Relaxed structures: ScN

In ScN, one Sc atom in 16 was replaced by Zr, Ba or Gd. All runs used one cell of 32 atoms, in which the atoms and the lattice relaxed.

Ba substituting for Sc in ScN (Fm-3m), 1 in 16, relaxed in PBE (VASP):
{"group": "Im-3m", "cell": {"a": 9.203}, "sites": [["Ba", "2a", 0, 0, 0], ["N", "8c", 0.25, 0.25, 0.25], ["N", "12d", 0, 0.25, 0.5], ["N", "12e", 0, 0, 0.2721], ["Sc", "6b", 0, 0, 0.5], ["Sc", "24h", 0, 0.2541, 0.2541]]}

Gd substituting for Sc in ScN (Fm-3m), 1 in 16, spin-polarized, relaxed in PBE (VASP):
{"group": "Im-3m", "cell": {"a": 9.103}, "sites": [["Gd", "2a", 0, 0, 0], ["N", "8c", 0.25, 0.25, 0.25], ["N", "12d", 0, 0.25, 0.5], ["N", "12e", 0, 0, 0.258], ["Sc", "6b", 0, 0, 0.5], ["Sc", "24h", 0, 0.252, 0.252]]}
